Relaxed structures: AlGa5Se6

One point defect at a time was put into a sheet of AlGa5Se6: Ga vacancy (site 3 of 3); Se-on-Ga antisite (site 3 of 3). The perfect cell has 36 atoms. Its lattice was held, and the atoms relaxed.

A neutral Ga vacancy (site 3 of 3) in a sheet of AlGa5Se6, 36-atom cell, spin-polarized, relaxed in PBE (GPAW):
35
Lattice="-11.4369 0 0 5.7184 -9.9046 0 0 0 17.8589" pbc="T T F"
Se -0.184 -8.687 6.395
Se -4.039 -8.763 6.537
Se 1.912 -5.449 6.532
Se -2.046 -5.34 6.531
Se -7.658 -2.258 6.51
Se -5.778 -5.449 6.577
Se -0.088 -2.136 6.645
Se 3.611 -8.809 6.915
Se -3.933 -2.013 6.923
Ga -2.069 -9.897 7.513
Ga -0.105 -6.47 7.619
Ga -3.877 -6.563 7.718
Ga 1.855 -3.265 7.731
Ga -7.655 -6.504 7.837
Ga 1.503 -9.656 7.912
Ga -5.834 -3.318 7.932
Ga -1.948 -3.231 7.892
Ga -0.067 -0.002 7.982
Ga -7.53 -0.099 9.965
Al 0.137 -6.678 10.105
Ga -3.75 -6.635 10.202
Ga -9.497 -3.317 10.216
Se 0.615 -9.145 10.284
Ga -7.523 -6.671 10.309
Ga -1.878 -3.355 10.365
Al -5.631 -3.348 10.449
Al -11.354 -0.004 10.505
Se -3.562 -8.846 11.357
Se -1.74 -5.704 11.357
Se 1.921 -5.563 11.366
Se -7.574 -2.172 11.384
Se 3.938 -8.801 11.498
Se -5.613 -5.561 11.507
Se -3.751 -2.322 11.519
Se 0.079 -2.253 11.505

A neutral Se-on-Ga antisite (site 3 of 3) in a sheet of AlGa5Se6, 36-atom cell, spin-polarized, relaxed in PBE (GPAW):
36
Lattice="-11.4369 0 0 5.7184 -9.9046 0 0 0 17.8589" pbc="T T F"
Se 4.2 -8.544 6.02
Se -0.058 -8.74 6.439
Se -3.759 -8.765 6.481
Se -1.892 -5.454 6.494
Se 1.874 -5.471 6.48
Se -5.647 -5.317 6.517
Se -7.615 -2.179 6.534
Se -0.054 -2.146 6.519
Se -3.877 -2.114 6.801
Ga -7.574 -6.637 7.455
Ga -1.872 -9.847 7.647
Ga 5.62 -9.749 7.608
Ga -3.801 -6.567 7.627
Ga 1.874 -3.267 7.631
Ga -0.004 -6.623 7.713
Ga -1.866 -3.317 7.736
Ga -5.84 -3.278 7.918
Se -3.488 -0.105 8.062
Ga 3.768 -6.661 9.974
Al 5.631 -9.886 10.147
Ga -3.833 -6.614 10.105
Ga 1.869 -3.299 10.108
Ga -7.674 -0.029 10.124
Al -0.015 -6.639 10.238
Ga -1.919 -3.354 10.206
Al -5.815 -3.354 10.417
Ga -3.9 -0.192 10.485
Se -3.889 -8.825 11.285
Se 3.764 -8.809 11.345
Se -5.797 -5.614 11.327
Se 1.908 -5.532 11.265
Se -0.027 -2.162 11.312
Se -0.087 -8.821 11.411
Se -1.915 -5.57 11.373
Se -7.716 -2.196 11.419
Se -3.848 -2.395 11.557
